CrFe2B3 (Amm2)

This crystal was derived from CrNi2B3 (Amm2; itself made from NiB by substitution) by replacing Ni by Fe.

Method
PBEsol: plane-wave DFT (VASP), gave the structure
MACE-MPA-0: machine-learned potential, relaxed for itself
SCAN: meta-GGA DFT (VASP), at the PBEsol geometry

Computing times, on virtual CPUs of a shared server
Method | k-points | One run
PBEsol (VASP) | 4×11×11 | 3 min on 16 CPUs
SCAN (VASP) | 4×11×11 | 18 min on 16 CPUs
MACE-MPA-0 | n/a | under 1 s on 1 CPU
One run is the wall time to compute the 12-atom cell from scratch, at fixed geometry with those k-points, plus any analysis of its bands, orbitals and charges, which differs between methods.

The density of states is a broadened average over interpolated bands, and can be 20% or more from the value at the Fermi level itself. Bulk CrFe2B3 was computed with parallel spins. At its relaxed geometry under PBEsol, one antiparallel start ends within 15 meV per magnetic atom, so the true order is left open.

Structure
data_CrFe2B3
_symmetry_space_group_name_H-M 'Amm2'
_symmetry_Int_Tables_number 38
_cell_length_a 8.741
_cell_length_b 2.889
_cell_length_c 7.56
_cell_angle_alpha 90
_cell_angle_beta 90
_cell_angle_gamma 90
loop_
_atom_site_label
_atom_site_fract_x
_atom_site_fract_y
_atom_site_fract_z
B1 0.3351 0 0.5699
B2 0.5 0 0.4282
B3 0 0 0.5676
B4 0.1678 0 0.4319
Cr1 0.1666 0 0.1429
Fe1 0.334 0 0.8587
Fe2 0.5 0 0.1409
Fe3 0 0 0.8565

Properties
Property | PBEsol | MACE-MPA-0 | SCAN
Formation energy (eV/atom) | −0.467 | −0.399 | n/a
Spin moment per atom (μB) | 0.57 | n/a | 0.78
Volume per atom (Å³) | 7.96 | 7.98 | n/a
Bulk modulus (GPa) | n/a | 233 | n/a
Density of states within 0.4 eV of E_F (states/eV per atom) | 0.70 | n/a | 0.42

It has no band gap in PBEsol, and the states at the Fermi level are mainly Fe d and Cr d.

Stability
At 0 K, MACE-MPA-0 finds no imaginary vibration in a supercell of 48 atoms.